Relaxed structures: GaAlB2P4

One point defect at a time was put into GaAlB2P4: P vacancy (site 2 of 4); Al-on-Ga antisite. The perfect cell has 64 atoms. Its lattice was held, and the atoms relaxed.

GaAlB2P4 (Pm), relaxed in PBEsol:
{"group": "Pm", "cell": {"a": 6.067, "b": 3.507, "c": 6.247, "beta": 108.86}, "sites": [["Al", "1b", 0.5027, 0.5, 0.006], ["B", "1a", 0.5016, 0, 0.5048], ["B", "1b", 0.0013, 0.5, 0.505], ["Ga", "1a", 0.0015, 0, 0.0048], ["P", "1a", 0.1339, 0, 0.4023], ["P", "1a", 0.6111, 0, 0.8362], ["P", "1b", 0.1133, 0.5, 0.8368], ["P", "1b", 0.6347, 0.5, 0.4041]]}

GaAlB2P4 (Pm), relaxed in r2SCAN+rVV10:
{"group": "Pm", "cell": {"a": 6.092, "b": 3.521, "c": 6.248, "beta": 108.94}, "sites": [["Al", "1b", 0.5021, 0.5, 0.0045], ["B", "1a", 0.502, 0, 0.5055], ["B", "1b", 0.0015, 0.5, 0.5059], ["Ga", "1a", 0.0011, 0, 0.0039], ["P", "1a", 0.1336, 0, 0.4011], ["P", "1a", 0.6119, 0, 0.838], ["P", "1b", 0.1137, 0.5, 0.8387], ["P", "1b", 0.6341, 0.5, 0.4024]]}

A neutral P vacancy (site 2 of 4) in GaAlB2P4 (Pm), 64-atom cell, spin-polarized, relaxed in r2SCAN:
63
Lattice="4.0771 7.0621 5.9189 -4.0771 7.0621 -5.9189 -12.2238 0 -0.0053" pbc="T T T"
P -13.284 5.218 -3.564
P -4.118 6.987 -3.569
P -10.097 7.06 -3.565
P -7.137 5.247 -3.519
P -7.096 8.828 -3.548
B -8.17 3.494 -2.87
B -11.209 5.287 -2.923
B -5.136 5.256 -2.937
B -2.235 6.707 -2.945
B -8.094 7.029 -2.932
B -10.763 8.828 -2.909
B -5.088 8.828 -2.925
B -8.094 10.626 -2.932
P -2.033 7.091 -1.078
P -11.219 8.828 -1.06
P -2.033 10.564 -1.078
P -5.077 1.766 -0.985
P -2.055 3.544 -0.971
P -11.195 5.283 -0.971
P -5.087 5.296 -0.965
P -8.159 7.061 -0.967
P -5.109 8.828 -0.96
P -8.159 10.594 -0.967
P -11.195 12.372 -0.971
P -5.087 12.359 -0.965
P -11.114 1.766 -0.863
P -8.193 3.434 -0.866
Ga -6.108 0.008 0.003
Ga -0.013 0.01 0.003
Al -3.048 1.766 0.015
Ga -6.108 3.523 0.003
Ga -0.013 3.521 0.003
Al -9.153 5.278 0.004
Al -3.042 5.338 0.016
Ga -12.226 7.052 -0.045
Ga -6.121 7.058 0.03
Al -9.184 8.828 0.021
Al -3.066 8.828 -0.022
Ga -12.226 10.603 -0.045
Ga -6.121 10.597 0.03
Al -3.042 12.317 0.016
Al -9.153 12.377 0.004
Al -9.182 1.766 0.455
P -0.017 7.089 2.337
P -0.017 10.567 2.337
P -6.02 3.533 2.354
P -0.041 3.607 2.35
P -3.06 5.346 2.4
P -9.207 5.375 2.355
P -6.112 7.074 2.397
P -9.164 8.828 2.402
P -3.071 8.828 2.373
P -6.112 10.581 2.397
B 1.842 3.886 2.974
B -7.132 5.306 2.996
B -1.059 5.337 2.981
B -4.093 7.099 3.049
B 2.034 7.113 2.98
B -1.031 8.828 2.964
B 2.034 10.542 2.98
B -7.11 8.828 3.055
P 2.022 7.049 4.948
P -4.116 7.159 5.053

A neutral P vacancy (site 2 of 4) in GaAlB2P4 (Pm), 64-atom cell, spin-polarized, relaxed in PBEsol:
63
Lattice="4.0464 7.0149 5.9129 -4.0464 7.0149 -5.9129 -12.1342 0 -0.0037" pbc="T T T"
Ga -10.116 7.02 -5.906
P -13.176 5.182 -3.559
P -4.091 6.946 -3.57
P -10.023 7.007 -3.56
P -7.085 5.201 -3.496
P -7.044 8.769 -3.539
B -2.2 6.693 -2.985
B -5.095 5.219 -2.94
B -11.125 5.254 -2.929
B -8.032 6.984 -2.939
B -10.697 8.769 -2.925
B -5.045 8.769 -2.936
B -8.116 3.461 -2.849
P -2.011 7.065 -1.122
P -11.151 8.769 -1.086
P -2.011 10.472 -1.122
P -5.037 1.754 -0.997
P -2.047 3.532 -0.987
P -11.109 5.245 -0.982
P -5.046 5.266 -0.978
P -8.106 7.018 -0.984
P -5.074 8.769 -0.975
P -8.106 10.519 -0.984
P -11.109 12.293 -0.982
P -5.046 12.271 -0.978
P -10.988 1.754 -0.851
P -8.158 3.362 -0.845
Ga -0.014 0.02 0
Al -3.021 1.754 0.022
Ga -6.07 3.503 0.007
Ga -0.014 3.487 0
Al -9.073 5.234 0.007
Al -3.013 5.326 0.028
Ga -12.138 7 -0.037
Ga -6.081 7.013 0.042
Al -9.128 8.769 0.037
Al -3.047 8.769 -0.005
Ga -12.138 10.537 -0.037
Ga -6.081 10.524 0.042
Al -3.013 12.211 0.028
Al -9.073 12.304 0.007
Al -9.135 1.754 0.629
P -0.045 3.577 2.343
P -0.016 7.039 2.34
P -0.016 10.498 2.34
P -5.976 3.515 2.353
P -9.13 5.341 2.354
P -3.039 5.322 2.417
P -6.067 7.029 2.409
P -9.092 8.769 2.422
P -3.051 8.769 2.39
P -6.067 10.508 2.409
B 1.846 3.829 2.928
B -3.985 3.538 2.974
B -7.078 5.268 2.984
B -1.048 5.303 2.973
B 2.015 7.062 2.969
B -1.024 8.769 2.956
B 2.015 10.475 2.969
B -4.069 7.061 3.064
B -7.052 8.769 3.064
P 2 6.99 4.926
P -4.112 7.16 5.068

A neutral P vacancy (site 2 of 4) in GaAlB2P4 (Pm), 64-atom cell, spin-polarized, relaxed in r2SCAN+rVV10:
63
Lattice="4.0631 7.0416 5.9109 -4.0631 7.0416 -5.9109 -12.1849 0 -0.0032" pbc="T T T"
P -13.237 5.205 -3.559
P -10.068 7.038 -3.562
P -4.105 6.97 -3.567
P -7.114 5.229 -3.51
P -7.074 8.802 -3.544
B -2.218 6.704 -2.954
B -8.146 3.481 -2.86
B -5.118 5.242 -2.935
B -11.173 5.273 -2.921
B -8.068 7.01 -2.93
B -10.746 8.802 -2.915
B -5.069 8.802 -2.925
P -2.024 7.076 -1.084
P -11.188 8.802 -1.063
P -2.024 10.528 -1.084
P -5.06 1.76 -0.984
P -2.05 3.537 -0.972
P -11.159 5.268 -0.97
P -5.07 5.283 -0.965
P -8.134 7.042 -0.967
P -5.093 8.802 -0.961
P -8.134 10.562 -0.967
P -11.159 12.336 -0.97
P -5.07 12.321 -0.965
P -11.066 1.76 -0.852
P -8.173 3.412 -0.855
Ga -6.089 0.006 0.005
Ga -0.013 0.012 0.002
Al -3.038 1.76 0.017
Ga -6.089 3.515 0.005
Ga -0.013 3.509 0.002
Al -9.12 5.261 0.006
Al -3.03 5.328 0.02
Ga -12.187 7.031 -0.041
Ga -6.102 7.039 0.034
Al -9.158 8.802 0.026
Al -3.056 8.802 -0.016
Ga -12.187 10.573 -0.041
Ga -6.102 10.565 0.034
Al -9.12 12.343 0.006
Al -3.03 12.276 0.02
Al -9.153 1.76 0.51
P -6.005 3.525 2.349
P -0.042 3.592 2.343
P -0.017 7.067 2.334
P -0.017 10.537 2.334
P -3.051 5.333 2.401
P -9.174 5.358 2.352
P -6.093 7.054 2.396
P -9.134 8.802 2.404
P -3.063 8.802 2.374
P -6.093 10.55 2.396
B -4.005 3.553 2.981
B 1.845 3.859 2.957
B -7.11 5.289 2.99
B -1.055 5.321 2.976
B 2.026 7.091 2.974
B -1.028 8.802 2.959
B 2.026 10.513 2.974
B -4.083 7.082 3.051
B -7.085 8.802 3.057
P 2.013 7.026 4.939
P -4.11 7.15 5.056

A neutral Al-on-Ga antisite in GaAlB2P4 (Pm), 64-atom cell, relaxed in r2SCAN:
64
Lattice="4.0771 7.0621 5.9189 -4.0771 7.0621 -5.9189 -12.2238 0 -0.0053" pbc="T T T"
Ga -10.189 7.062 -5.901
Al -4.079 7.062 -5.897
P -13.247 5.296 -3.541
P -7.132 5.293 -3.538
P -10.181 7.062 -3.547
P -4.076 7.062 -3.531
P -13.247 8.829 -3.541
P -7.132 8.832 -3.538
B -8.151 3.529 -2.929
B -2.039 3.532 -2.925
B -11.212 5.3 -2.928
B -5.099 5.294 -2.917
B -8.143 7.062 -2.929
B -2.035 7.062 -2.92
B -11.212 8.824 -2.928
B -5.099 8.83 -2.917
B -8.151 10.596 -2.929
B -2.039 10.593 -2.925
P -11.203 1.762 -0.965
P -5.087 1.764 -0.954
P -8.155 3.528 -0.96
P -2.043 3.53 -0.957
P -11.202 5.295 -0.956
P -8.154 7.062 -0.961
P -2.04 7.062 -0.953
P -11.202 8.829 -0.956
P -8.155 10.596 -0.96
P -2.043 10.594 -0.957
P -11.203 12.362 -0.965
P -5.087 12.36 -0.954
P -5.09 5.292 -0.949
P -5.09 8.832 -0.949
Al -9.169 1.765 0.02
Al -3.051 1.763 0.023
Ga -6.114 3.526 0.018
Ga -0.002 3.528 0.022
Al -9.166 5.295 0.017
Al -3.053 5.296 0.023
Ga -6.113 7.062 0.015
Ga 0 7.062 0.021
Al -9.166 8.829 0.017
Al -3.053 8.829 0.023
Ga -6.114 10.598 0.018
Ga -0.002 10.596 0.022
Al -9.169 12.36 0.02
Al -3.051 12.361 0.023
P -6.114 3.526 2.369
P -0.002 3.533 2.377
P -9.167 5.292 2.372
P -3.055 5.296 2.379
P -6.107 7.062 2.365
P 0.01 7.062 2.372
P -9.167 8.833 2.372
P -3.055 8.828 2.379
P -6.114 10.598 2.369
P -0.002 10.591 2.377
B -7.129 5.294 2.982
B -1.02 5.301 2.993
B -4.069 7.062 2.991
B 2.044 7.062 2.985
B -7.129 8.83 2.982
B -1.02 8.823 2.993
P -4.077 7.062 4.96
P 2.039 7.062 4.955
